Tetragonal W2RhAl5 from first principles

This crystal was derived from W2PtAl5 (P4/mmm; itself made from W2CuAl5 by substitution) by replacing Pt by Rh.

How was it computed?
We optimised the atoms and lattice with plane-wave PBEsol in our DFT code, keeping the symmetry. For comparison we relaxed it with the machine-learned potential PET-MAD-S 1.6.

Computing times, on virtual CPUs of a shared Intel Xeon (Granite Rapids) server
Method | k-points | One run
PBEsol (our DFT code) | 10×10×5 | 35 s on 1 CPU
r2SCAN+rVV10 (VASP) | 10×10×5 | not given
PET-MAD-S 1.6 | n/a | under 1 s on 1 CPU
One run is the wall time to compute the 8-atom cell from scratch, at fixed geometry with those k-points, plus any analysis of its bands, orbitals and charges, which differs between methods.

The resistivity is only the part that phonons cause in a perfect, ordered crystal, by the Boltzmann equation with harmonic phonons and no thermal expansion. In tests, half of 39 compounds measured 1.2 to 2 times PBEsol's, in part from their defects. A third measured more, carbides often several times as much, and a few somewhat less. Spin-orbit coupling is left out, and can matter with W: in tests with Ta, W, Re, Ir and Pt, leaving it out put the resistivity 4 to 36% low. With a mean free path under about 3 nm a real metal's resistivity begins to saturate. That is left out, and may be why PBEsol puts titanium's and vanadium's about 25% high. The mean over directions is the inverse of the mean conductivity, and is near a polycrystal's value.

Where are the atoms?
The crystal is tetragonal (P4/mmm). Its primitive cell in POSCAR format:
W2RhAl5
1.0
3.8041 0 0
0 3.8041 0
0 0 8.1517
Al W Rh
5 2 1
Direct
0 0.5 0.2586
0.5 0 0.7414
0.5 0 0.2586
0 0.5 0.7414
0.5 0.5 0
0 0 0
0.5 0.5 0.5
0 0 0.5

What does the calculation predict?
Property | Method and value
Formation energy (eV/atom) | PBEsol gives −0.112, PET-MAD-S 1.6 gives −0.141
Volume per atom (Å³) | PBEsol gives 14.75, PET-MAD-S 1.6 gives 14.85
Resistivity from phonons at 300 K (mean over directions), in μΩ cm | PBEsol gives 60.8
Bulk modulus (GPa) | PBEsol gives 173, PET-MAD-S 1.6 gives 166

It has no band gap in PBEsol, and the states at the Fermi level are mainly W d and Rh d.

What is known of its stability?
At 0 K, PBEsol finds no imaginary vibration in a supercell of 144 atoms, though PET-MAD-S 1.6 finds it unstable, with imaginary vibration in a supercell of 32 atoms (down to 45i cm⁻¹).